Relaxed structures: KNa2P

Films of KNa2P with (100) faces were cut to different thicknesses. Each has the bulk's composition, and bare surfaces. Indices refer to the conventional cell of the ordered crystal (Pmmn). The in-plane lattice was held at the bulk's, and all atoms relaxed.

KNa2P (Pmmn), relaxed in PBEsol:
{"group": "Pmmn", "origin": 2, "cell": {"a": 4.909, "b": 6.4, "c": 7.014}, "sites": [["K", "2a", 0.25, 0.25, 0.9379], ["Na", "4e", 0.25, 0.0206, 0.3822], ["P", "2b", 0.25, 0.75, 0.7186]]}

KNa2P (Pmmn), relaxed in r2SCAN+rVV10:
{"group": "Pmmn", "origin": 2, "cell": {"a": 4.912, "b": 6.453, "c": 6.925}, "sites": [["K", "2a", 0.25, 0.25, 0.9341], ["Na", "4e", 0.25, 0.0229, 0.3814], ["P", "2b", 0.25, 0.75, 0.7165]]}

The (100) surface of KNa2P (Pmmn), 4.9 Å film, relaxed in HSE06:
8
Lattice="6.4451 0 0 0 7.08 0 0 0 15.4555" pbc="T T F"
Na 1.596 4.072 6.362
Na 4.85 4.072 6.362
K 3.223 0.682 6.642
P 0 1.94 7.095
P 3.223 5.14 8.361
K 0 6.398 8.814
Na 1.627 3.008 9.094
Na 4.818 3.008 9.094

The (100) surface of KNa2P (Pmmn), 4.9 Å film, relaxed in PBEsol:
8
Lattice="6.3994 0 0 0 7.0139 0 0 0 15.4555" pbc="T T F"
Na 1.581 4.056 6.359
Na 4.819 4.056 6.359
K 3.2 0.676 6.623
P 0 1.899 7.081
P 3.2 5.114 8.375
K 0 6.338 8.832
Na 1.619 2.957 9.096
Na 4.78 2.957 9.096

The (100) surface of KNa2P (Pmmn), 4.9 Å film, relaxed in r2SCAN:
8
Lattice="6.4677 0 0 0 7.0275 0 0 0 15.4555" pbc="T T F"
Na 1.595 4.063 6.361
Na 4.873 4.063 6.361
K 3.234 0.69 6.619
P 0 1.923 7.088
P 3.234 5.104 8.367
K 0 6.338 8.837
Na 1.639 2.964 9.094
Na 4.829 2.964 9.094

The (100) surface of KNa2P (Pmmn), 4.9 Å film, relaxed in r2SCAN+rVV10:
8
Lattice="6.4511 0 0 0 6.925 0 0 0 15.4555" pbc="T T F"
Na 1.586 4.039 6.366
Na 4.865 4.039 6.366
K 3.226 0.695 6.592
P 0 1.885 7.064
P 3.226 5.04 8.391
K 0 6.23 8.863
Na 1.64 2.886 9.089
Na 4.811 2.886 9.089

The (100) surface of KNa2P (Pmmn), 9.8 Å film, relaxed in HSE06:
16
Lattice="6.4451 0 0 0 7.08 0 0 0 20.3665" pbc="T T F"
K 3.223 0.413 6.471
Na 1.618 3.875 6.469
Na 4.827 3.875 6.469
P 0 1.702 6.77
P 3.223 4.852 8.652
K 0 6.333 8.711
Na 1.455 2.522 9.108
Na 4.99 2.522 9.108
Na 1.768 4.558 11.259
Na 4.677 4.558 11.259
K 3.223 0.747 11.655
P 0 2.228 11.714
P 3.223 5.378 13.597
Na 1.604 3.205 13.897
Na 4.841 3.205 13.897
K 0 6.667 13.895

The (100) surface of KNa2P (Pmmn), 9.8 Å film, relaxed in PBEsol:
16
Lattice="6.3994 0 0 0 7.0139 0 0 0 20.3665" pbc="T T F"
K 3.2 0.49 6.459
Na 1.596 3.958 6.489
Na 4.804 3.958 6.489
P 0 1.743 6.766
P 3.2 4.908 8.697
K 0 6.377 8.799
Na 1.469 2.53 9.089
Na 4.931 2.53 9.089
Na 1.731 4.484 11.277
Na 4.668 4.484 11.277
K 3.2 0.637 11.568
P 0 2.106 11.669
P 3.2 5.27 13.601
Na 1.604 3.056 13.877
Na 4.795 3.056 13.877
K 0 6.524 13.907

The (100) surface of KNa2P (Pmmn), 9.8 Å film, relaxed in r2SCAN:
16
Lattice="6.4677 0 0 0 7.0275 0 0 0 20.3665" pbc="T T F"
K 3.234 0.479 6.443
Na 1.616 3.944 6.486
Na 4.852 3.944 6.486
P 0 1.748 6.765
P 3.234 4.876 8.692
K 0 6.366 8.794
Na 1.466 2.534 9.093
Na 5.002 2.534 9.093
Na 1.768 4.493 11.273
Na 4.7 4.493 11.273
K 3.234 0.661 11.572
P 0 2.151 11.674
P 3.234 5.279 13.601
Na 1.618 3.084 13.88
Na 4.85 3.084 13.88
K 0 6.549 13.924

The (100) surface of KNa2P (Pmmn), 9.8 Å film, relaxed in r2SCAN+rVV10:
16
Lattice="6.4511 0 0 0 6.925 0 0 0 20.3665" pbc="T T F"
K 3.226 0.523 6.43
Na 1.605 3.959 6.495
Na 4.847 3.959 6.495
P 0 1.749 6.758
P 3.226 4.852 8.721
K 0 6.301 8.844
Na 1.47 2.507 9.081
Na 4.981 2.507 9.081
Na 1.755 4.418 11.286
Na 4.696 4.418 11.286
K 3.226 0.623 11.522
P 0 2.073 11.645
P 3.226 5.176 13.609
Na 1.621 2.966 13.871
Na 4.83 2.966 13.871
K 0 6.402 13.937

The (100) surface of KNa2P (Pmmn), 14.7 Å film, relaxed in HSE06:
24
Lattice="6.4451 0 0 0 7.08 0 0 0 25.2775" pbc="T T F"
K 3.223 0.536 6.37
Na 1.608 4.031 6.514
Na 4.837 4.031 6.514
P 0 1.812 6.69
P 3.223 4.936 8.774
K 0 6.489 8.84
Na 1.461 2.559 9.035
Na 4.984 2.559 9.035
K 3.223 0.407 11.423
Na 1.749 4.33 11.366
Na 4.696 4.33 11.366
P 0 1.991 11.515
P 3.223 5.089 13.762
Na 1.473 2.75 13.912
Na 4.972 2.75 13.912
K 0 6.673 13.854
Na 1.762 4.521 16.242
Na 4.683 4.521 16.242
K 3.223 0.591 16.438
P 0 2.144 16.503
P 3.223 5.268 18.587
Na 1.615 3.049 18.764
Na 4.83 3.049 18.764
K 0 6.544 18.907

The (100) surface of KNa2P (Pmmn), 14.7 Å film, relaxed in PBEsol:
24
Lattice="6.3994 0 0 0 7.0139 0 0 0 25.2775" pbc="T T F"
K 3.2 0.54 6.395
Na 1.592 4.025 6.51
Na 4.807 4.025 6.51
P 0 1.785 6.706
P 3.2 4.929 8.786
K 0 6.431 8.858
Na 1.468 2.536 9.039
Na 4.931 2.536 9.039
K 3.2 0.418 11.426
Na 1.721 4.312 11.372
Na 4.678 4.312 11.372
P 0 1.95 11.511
P 3.2 5.064 13.766
Na 1.478 2.702 13.905
Na 4.921 2.702 13.905
K 0 6.595 13.851
Na 1.732 4.478 16.238
Na 4.668 4.478 16.238
K 3.2 0.583 16.42
P 0 2.085 16.491
P 3.2 5.229 18.571
Na 1.608 2.989 18.768
Na 4.792 2.989 18.768
K 0 6.474 18.883

The (100) surface of KNa2P (Pmmn), 14.7 Å film, relaxed in r2SCAN:
24
Lattice="6.4677 0 0 0 7.0275 0 0 0 25.2775" pbc="T T F"
K 3.234 0.542 6.36
Na 1.611 4.026 6.51
Na 4.856 4.026 6.51
P 0 1.802 6.698
P 3.234 4.905 8.784
K 0 6.437 8.858
Na 1.467 2.541 9.035
Na 5 2.541 9.035
K 3.234 0.415 11.417
Na 1.758 4.308 11.367
Na 4.709 4.308 11.367
P 0 1.977 11.509
P 3.234 5.051 13.768
Na 1.476 2.72 13.911
Na 4.992 2.72 13.911
K 0 6.612 13.861
Na 1.767 4.487 16.243
Na 4.701 4.487 16.243
K 3.234 0.59 16.42
P 0 2.123 16.494
P 3.234 5.225 18.58
Na 1.623 3.001 18.768
Na 4.845 3.001 18.768
K 0 6.486 18.917

The (100) surface of KNa2P (Pmmn), 14.7 Å film, relaxed in r2SCAN+rVV10:
24
Lattice="6.4511 0 0 0 6.925 0 0 0 25.2775" pbc="T T F"
K 3.226 0.546 6.372
Na 1.602 4 6.514
Na 4.849 4 6.514
P 0 1.768 6.707
P 3.226 4.853 8.8
K 0 6.33 8.889
Na 1.469 2.497 9.037
Na 4.982 2.497 9.037
K 3.226 0.433 11.416
Na 1.751 4.26 11.371
Na 4.7 4.26 11.371
P 0 1.936 11.506
P 3.226 4.989 13.772
Na 1.474 2.665 13.906
Na 4.977 2.665 13.906
K 0 6.492 13.861
Na 1.756 4.428 16.241
Na 4.695 4.428 16.241
K 3.226 0.595 16.388
P 0 2.072 16.477
P 3.226 5.157 18.57
Na 1.624 2.925 18.764
Na 4.827 2.925 18.764
K 0 6.379 18.905

The (100) surface of KNa2P (Pmmn), 19.6 Å film, relaxed in HSE06:
32
Lattice="6.4451 0 0 0 7.08 0 0 0 30.1885" pbc="T T F"
K 3.223 0.552 6.347
Na 1.607 4.047 6.513
Na 4.838 4.047 6.513
P 0 1.824 6.672
P 3.223 4.942 8.786
K 0 6.502 8.84
Na 1.462 2.56 9.022
Na 4.983 2.56 9.022
K 3.223 0.381 11.413
Na 1.75 4.314 11.371
Na 4.696 4.314 11.371
P 0 1.969 11.481
P 3.223 5.046 13.818
Na 1.464 2.712 13.88
Na 4.981 2.712 13.88
K 0 6.632 13.862
K 3.223 0.448 16.327
Na 1.758 4.368 16.309
Na 4.687 4.368 16.309
P 0 2.034 16.37
P 3.223 5.111 18.707
Na 1.473 2.766 18.818
Na 4.972 2.766 18.818
K 0 6.699 18.776
Na 1.761 4.52 21.166
Na 4.684 4.52 21.166
K 3.223 0.578 21.348
P 0 2.138 21.403
P 3.223 5.256 23.516
Na 1.615 3.033 23.675
Na 4.83 3.033 23.675
K 0 6.528 23.841

The (100) surface of KNa2P (Pmmn), 19.6 Å film, relaxed in PBEsol:
32
Lattice="6.3994 0 0 0 7.0139 0 0 0 30.1885" pbc="T T F"
K 3.2 0.546 6.391
Na 1.591 4.031 6.519
Na 4.808 4.031 6.519
P 0 1.79 6.704
P 3.2 4.93 8.806
K 0 6.439 8.868
Na 1.469 2.533 9.039
Na 4.931 2.533 9.039
K 3.2 0.394 11.426
Na 1.721 4.299 11.384
Na 4.678 4.299 11.384
P 0 1.93 11.489
P 3.2 5.027 13.826
Na 1.47 2.671 13.881
Na 4.929 2.671 13.881
K 0 6.562 13.867
K 3.2 0.452 16.321
Na 1.73 4.342 16.307
Na 4.67 4.342 16.307
P 0 1.987 16.363
P 3.2 5.084 18.699
Na 1.478 2.715 18.805
Na 4.921 2.715 18.805
K 0 6.62 18.763
Na 1.731 4.481 21.15
Na 4.668 4.481 21.15
K 3.2 0.575 21.32
P 0 2.084 21.382
P 3.2 5.224 23.485
Na 1.608 2.983 23.669
Na 4.791 2.983 23.669
K 0 6.468 23.798

The (100) surface of KNa2P (Pmmn), 19.6 Å film, relaxed in r2SCAN:
32
Lattice="6.4677 0 0 0 7.0275 0 0 0 30.1885" pbc="T T F"
K 3.234 0.555 6.337
Na 1.611 4.04 6.509
Na 4.857 4.04 6.509
P 0 1.812 6.681
P 3.234 4.908 8.793
K 0 6.447 8.856
Na 1.469 2.54 9.021
Na 4.999 2.54 9.021
K 3.234 0.388 11.408
Na 1.759 4.29 11.371
Na 4.709 4.29 11.371
P 0 1.954 11.477
P 3.234 5.007 13.821
Na 1.467 2.683 13.88
Na 5.001 2.683 13.88
K 0 6.57 13.864
K 3.234 0.458 16.324
Na 1.767 4.344 16.309
Na 4.701 4.344 16.309
P 0 2.02 16.368
P 3.234 5.074 18.711
Na 1.475 2.737 18.817
Na 4.993 2.737 18.817
K 0 6.639 18.78
Na 1.765 4.487 21.167
Na 4.702 4.487 21.167
K 3.234 0.581 21.332
P 0 2.119 21.395
P 3.234 5.215 23.508
Na 1.623 2.988 23.68
Na 4.845 2.988 23.68
K 0 6.472 23.851

The (100) surface of KNa2P (Pmmn), 19.6 Å film, relaxed in r2SCAN+rVV10:
32
Lattice="6.4511 0 0 0 6.925 0 0 0 30.1885" pbc="T T F"
K 3.226 0.555 6.354
Na 1.601 4.008 6.517
Na 4.85 4.008 6.517
P 0 1.774 6.696
P 3.226 4.853 8.813
K 0 6.335 8.89
Na 1.471 2.492 9.029
Na 4.98 2.492 9.029
K 3.226 0.404 11.416
Na 1.752 4.241 11.379
Na 4.7 4.241 11.379
P 0 1.912 11.481
P 3.226 4.946 13.826
Na 1.467 2.628 13.882
Na 4.985 2.628 13.882
K 0 6.449 13.869
K 3.226 0.476 16.319
Na 1.759 4.297 16.307
Na 4.692 4.297 16.307
P 0 1.979 16.362
P 3.226 5.013 18.707
Na 1.474 2.684 18.809
Na 4.977 2.684 18.809
K 0 6.521 18.773
Na 1.755 4.433 21.16
Na 4.696 4.433 21.16
K 3.226 0.59 21.299
P 0 2.072 21.375
P 3.226 5.151 23.493
Na 1.624 2.917 23.672
Na 4.827 2.917 23.672
K 0 6.37 23.834
